CsVCl6 (C2/m)

The starting structure is a calculated one from the Alexandria database (agm005734048).

How was it computed?
We optimised the atoms and lattice with plane-wave PBEsol in our DFT code, keeping the symmetry. For comparison we relaxed it with the hybrid HSE06 (our DFT code), the machine-learned potential PET-OMat-S and r2SCAN (our DFT code).

Computing times, on virtual CPUs of a shared AMD EPYC server
Method | k-points | One run
PBEsol (our DFT code) | 8×8×6 | 77 s on 1 CPU
r2SCAN (our DFT code) | 8×8×6 | 81 s on 1 CPU
TASK (VASP) | 8×8×6 | not given
N12-SX (VASP) | 4×4×4 | not given
HSE06 (our DFT code) | 8×8×6 | 71 s on 12 CPUs
HSE06 (VASP) | 8×8×6 | not given
PET-OMat-S | n/a | under 1 s on 1 CPU
One run is the wall time to compute the 8-atom cell from scratch, at fixed geometry with those k-points, plus any analysis of its bands, orbitals and charges, which differs between methods. HSE06 (VASP) takes its exact exchange from every second k-point along each axis.

Where are the atoms?
The crystal is monoclinic (C2/m). Its primitive cell in extended XYZ format, in Å:
8
Lattice="5.1951 -3.4413 -0.0962 5.1951 3.4413 -0.0962 -4.6185 0 6.7258" pbc="T T T"
Cl 0.673 0 3.566
Cl 5.099 0 2.968
Cl 3.109 -1.605 4.848
Cl 2.663 1.605 1.685
Cl 2.663 -1.605 1.685
Cl 3.109 1.605 4.848
V 2.886 0 3.267
Cs 0 0 0

V has 6 Cl at 2.23 to 2.26 Å.

What does the calculation predict?
Band gap (eV): PBEsol gives 0.77, HSE06 gives 2.05, r2SCAN gives 0.99
Formation energy (eV/atom): PBEsol gives −1.333, HSE06 gives −1.343, PET-OMat-S gives −1.469, r2SCAN gives −1.499
Volume per atom (Å³): PBEsol gives 29.68, HSE06 gives 33.44, PET-OMat-S gives 33.98, r2SCAN gives 31.03
Bulk modulus (GPa): PET-OMat-S gives 6
Highest TO phonon at Γ (cm⁻¹): PBEsol gives 343, PET-OMat-S gives 335, r2SCAN gives 347

In PBEsol the gap is nearly direct; the valence edge is mainly Cl p; the conduction edge is mainly V d. Local-orbital vdW-DF-cx in the program SIESTA has no result, as its relaxation didn't settle in 14 steps.

What is known of its stability?
At 0 K, PBEsol finds almost no stiffness against one strain.